Relaxed structures: SnSi5C6

One point defect at a time was put into SnSi5C6: C vacancy (site 5 of 6); C interstitial. The perfect cell has 24 atoms. Its lattice was held, and the atoms relaxed.

A neutral C vacancy (site 5 of 6) in SnSi5C6 (Cm), 24-atom cell, relaxed in PBE (GPAW):
23
Lattice="-0.004 -3.1703 5.2185 0.004 -3.1703 -5.2185 8.2805 1.5851 -0.0064" pbc="T T T"
Si 3.498 -3.173 -2.664
Sn 6.438 -1.592 -2.656
Si 0.98 -1.573 -2.542
C 4.395 -1.615 -1.994
C 1.796 -3.17 -1.877
C 7.559 -3.179 -1.883
C 7.546 0.009 -1.887
Si 4.6 -4.658 -0.096
Si 4.598 -1.681 -0.105
Si 1.833 -3.169 0.048
Si 7.447 -3.173 -0.038
Si 7.414 0.005 -0.042
Si 1.911 -0.004 0.157
C 6.453 -4.738 0.424
C 6.447 -1.599 0.415
C 0.956 -4.745 0.731
C 3.656 -3.166 0.684
C 0.931 -1.598 0.728
Si 3.592 -3.171 2.63
Sn 6.418 -1.577 2.554
Si 0.981 -1.598 2.674
C 4.385 -1.559 3.232
C 1.86 -3.172 3.36

A neutral C interstitial in SnSi5C6 (Cm), 24-atom cell, relaxed in PBE (GPAW):
25
Lattice="-0.004 -3.1703 5.2185 0.004 -3.1703 -5.2185 8.2805 1.5851 -0.0064" pbc="T T T"
C 6.9 -1.586 -4.624
Si 3.546 -3.14 -2.692
Si 0.952 -1.545 -2.64
Sn 6.446 -1.612 -2.536
C 1.81 -3.125 -1.99
C 4.389 -1.583 -1.99
C 7.623 -3.188 -1.892
C 7.546 0.026 -1.868
Si 4.124 -4.722 -0.166
Si 7.466 -3.111 -0.06
Si 4.541 -1.584 -0.06
C 5.799 -4.218 -0.043
Si 1.812 -3.103 -0.039
Si 7.503 -0.058 -0.006
Si 1.773 0.016 -0.026
C 6.428 -1.54 0.459
C 0.994 -4.665 0.646
C 3.553 -3.091 0.627
C 3.581 -0.012 0.605
C 0.961 -1.579 0.663
Si 3.528 -3.189 2.536
Si 1.002 -1.57 2.589
Sn 6.373 -1.559 2.625
C 4.26 -1.591 3.158
C 1.804 -3.165 3.256
